V8Ga2PbSi (I4/mmm)

V8Ga2PbSi was built from V4GaGe (P4/mmm) by replacing Ge by Pb, then replacing 50% of the Pb by Si in an ordered pattern.

Method
We optimised the atoms and lattice with plane-wave r2SCAN in VASP, keeping the symmetry. We then ran BLYP (Quantum ESPRESSO) on the result. For comparison we relaxed it with PBEsol (VASP) and the machine-learned potential PET-OMAD-S.

Computing times, on virtual CPUs of a shared Intel Xeon server
Method | k-points | One run
r2SCAN (VASP) | 7×7×7 | not given
PBEsol (VASP) | 7×7×7 | not given
BLYP (Quantum ESPRESSO) | 7×7×7 | 4.6 min on 8 CPUs
rSCAN (GPAW) | 7×7×7 | not given
MS-PBEl (VASP) | 7×7×7 | not given
PET-OMAD-S | n/a | under 1 s on 1 CPU
One run is the wall time to compute the 12-atom cell from scratch, at fixed geometry with those k-points, plus any analysis of its bands, orbitals and charges, which differs between methods.

Optical values are for the mean permittivity over polarisations, from direct transitions, broadened by 0.1 eV or more, and lack excitons, local fields and phonons. They have a k-mesh of their own (10×10×10), which can leave them a few per cent off. Free electrons have Gaussian fillings of 0.2 eV here, and an assumed damping of 0.1 eV. In tests on known metals, the reflectance of orange or red light was typically 5 points off, but up to 30 in coloured ones such as copper and gold. In tests on known crystals, the index and extinction at 193 nm were typically 0.1 off, and at times 0.6. The density of states is a broadened average over interpolated bands, and can be 20% or more from the value at the Fermi level itself.

Structure
The crystal is tetragonal, I4/mmm (No. 139), with a = 4.506 Å, c = 16.803 Å. Its sites are V 8g (0, 1/2, 0.0913), 4e (0, 0, 0.3406), 4e (0, 0, 0.1654); Ga 4d (0, 1/2, 1/4); Si 2b (0, 0, 1/2); Pb 2a (0, 0, 0).

Stability
At 0 K, PET-OMAD-S finds no imaginary vibration in a supercell of 48 atoms. Its r2SCAN energy of mixing from V4GaPb and V4GaSi in the P4/mmm structure is +47 meV/atom.

Properties
Property | Method and value
Formation energy (eV/atom) | r2SCAN gives −0.135, PBEsol gives −0.138, PET-OMAD-S gives −0.084
Volume per atom (Å³) | r2SCAN gives 14.21, PBEsol gives 13.95, PET-OMAD-S gives 14.01
Reflectance at 589 nm (%) | r2SCAN gives 52.2, PBEsol gives 55.3
Refractive index at 589 nm | r2SCAN gives 4.04, PBEsol gives 4.38
Extinction coefficient at 193 nm | r2SCAN gives 2.48, PBEsol gives 2.53
Bulk modulus (GPa) | PET-OMAD-S gives 160
Density of states within 0.4 eV of E_F (states/eV per atom) | r2SCAN gives 0.70, PBEsol gives 0.77, BLYP gives 0.78

It has no band gap in r2SCAN, and the states at the Fermi level are mainly V d.